Relaxed structures: CsCl

Films of CsCl with (110) faces were cut to different thicknesses. Each has the bulk's composition, and bare surfaces. The in-plane lattice was held at the bulk's, and all atoms relaxed.

The (110) surface of CsCl (Fm-3m), 9.7 Å film, relaxed in PBEsol (Quantum ESPRESSO):
8
Lattice="4.8717 0 0 0 6.8896 0 0 0 20.3121" pbc="T T F"
Cl 2.436 0 6.649
Cs 2.436 3.445 6.586
Cl 0 3.445 8.831
Cs 0 0 8.911
Cs 2.436 3.445 11.401
Cl 2.436 0 11.481
Cs 0 0 13.726
Cl 0 3.445 13.663

The (110) surface of CsCl (Fm-3m), 14.6 Å film, relaxed in PBEsol (Quantum ESPRESSO):
12
Lattice="4.8717 0 0 0 6.8896 0 0 0 25.1869" pbc="T T F"
Cl 2.436 0 6.639
Cs 2.436 3.445 6.593
Cs 0 0 8.918
Cl 0 3.445 8.858
Cl 2.436 0 11.427
Cs 2.436 3.445 11.371
Cs 0 0 13.816
Cl 0 3.445 13.76
Cl 2.436 0 16.329
Cs 2.436 3.445 16.269
Cl 0 3.445 18.548
Cs 0 0 18.593
